WMoS6 (P21)

This crystal was built from WMoO6 (P21; itself made from WO3 by substitution) by replacing O by S.

How was it computed?
PBEsol: plane-wave DFT (VASP), gave the structure
HSE06@PBE: hybrid DFT (GPAW), at the PBEsol geometry
r2SCAN: meta-GGA DFT (VASP), at the PBEsol geometry

Computing times, on virtual CPUs of a shared Intel Xeon server
Method | k-points | One run
PBEsol (VASP) | 7×4×4 | not given
r2SCAN (VASP) | 7×4×4 | not given
HSE06@PBE (GPAW) | 4×2×2 | 7.6 min on 8 CPUs
One run is the wall time to compute the 16-atom cell from scratch, at fixed geometry with those k-points, plus any analysis of its bands, orbitals and charges, which differs between methods.

An atom moved by 0.9 Å as the cell relaxed, so its bonds may not be those that it was built with. The cell's proportions changed by 42% as it relaxed. The relaxed crystal lies within 0.1 Å of the higher symmetry P2221. In a test of crystals so near a higher symmetry, about one in twenty had stopped over 1 meV per atom short of its minimum. Spin-orbit coupling is left out of the properties listed below, though the crystal holds W. The formation energy's elemental references include the S8 molecule.

Where are the atoms?
The crystal is monoclinic, P21 (No. 4), with a = 5.885 Å, b = 8.154 Å, c = 8.154 Å, β = 90.2°. Its sites are S 2a (0.533, 0.250, 0.499), 2a (0.468, 1/4, 0.001), 2a (0.000, 0.862, 0.249), 2a (0.000, 0.138, 0.249), 2a (0, 1/2, 0.388), 2a (0.000, 0.500, 0.113); Mo 2a (0.111, 3/4, 0.500); W 2a (0.109, 1/4, 0.000).

What does the calculation predict?
Property | Method and value
Band gap (eV) | PBEsol gives 1.02, HSE06@PBE gives 1.51, r2SCAN gives 1.18
Formation energy (eV/atom) | PBEsol gives −0.356
Volume per atom (Å³) | PBEsol gives 24.45
Harmonic-mean electron mass (m_e) | PBEsol gives 0.743, r2SCAN gives 0.732
Harmonic-mean hole mass (m_e) | PBEsol gives 0.97

In PBEsol the gap is indirect; the valence edge is mainly S p and Mo d; the conduction edge is mainly Mo d and S p. The machine-learned potential PET-OMAD-S has no result, as it relaxes the crystal to another structure.